Relaxed structures: LaAu3As2

Films of LaAu3As2 were cut with (010) or (100) faces. Each has the bulk's composition, and bare surfaces. Indices refer to the conventional cell of the ordered crystal (P-1). The in-plane lattice was held at the bulk's, and all atoms relaxed.

The (010) surface of LaAu3As2 (P-1), 14.1 Å film, relaxed in PBEsol:
24
Lattice="8.3402 -0.0003 0 -1.1485 4.2568 0 0 0 26.3146" pbc="T T F"
Au 7.096 1.938 7.105
As 5.467 3.779 7.404
Au 1.046 0.287 7.543
As 1.63 2.725 7.69
La 4.201 1.139 8.383
Au -0.01 2.325 9.612
Au 5.649 3.819 9.926
As 3.043 3.155 10.847
La 1.674 0.51 11.519
Au 4.888 1.348 11.558
As 7.37 2.089 11.887
Au 5.742 3.915 12.843
Au 2.744 3.104 13.472
As 2.264 0.674 14.427
Au 4.746 1.415 14.757
La -0.38 2.253 14.795
As 5.442 3.864 15.468
Au 2.836 3.2 16.388
Au 1.303 0.437 16.702
La 5.433 1.624 17.931
As 8.004 0.038 18.625
Au 0.248 2.476 18.772
As 3.018 3.24 18.91
Au 2.538 0.825 19.21

The (100) surface of LaAu3As2 (P-1), 8.4 Å film, relaxed in PBEsol:
24
Lattice="7.7854 0.0005 0 -3.4298 7.6023 0 0 0 20.874" pbc="T T F"
As 0.519 4.977 6.693
Au -1.186 6.733 6.893
La 3.357 6.026 7.112
Au -0.744 3.003 7.48
As 0.96 0.745 8.247
As 5.761 0.921 8.256
Au 3.354 1.603 8.399
Au 0.763 6.162 9.024
Au -1.901 5.206 9.087
As 3.671 4.078 9.273
La 0.931 3.196 10.045
Au 5.729 2.475 10.303
Au 2.12 0.075 10.571
La 3.488 6.957 10.828
As 0.748 6.075 11.6
Au -1.465 4.947 11.787
Au 3.656 3.991 11.85
Au 4.494 0.947 12.475
As 2.088 1.63 12.618
As 6.889 1.805 12.627
Au -2.623 7.149 13.394
La 1.062 4.126 13.762
Au 5.605 3.42 13.98
As 3.9 5.176 14.181
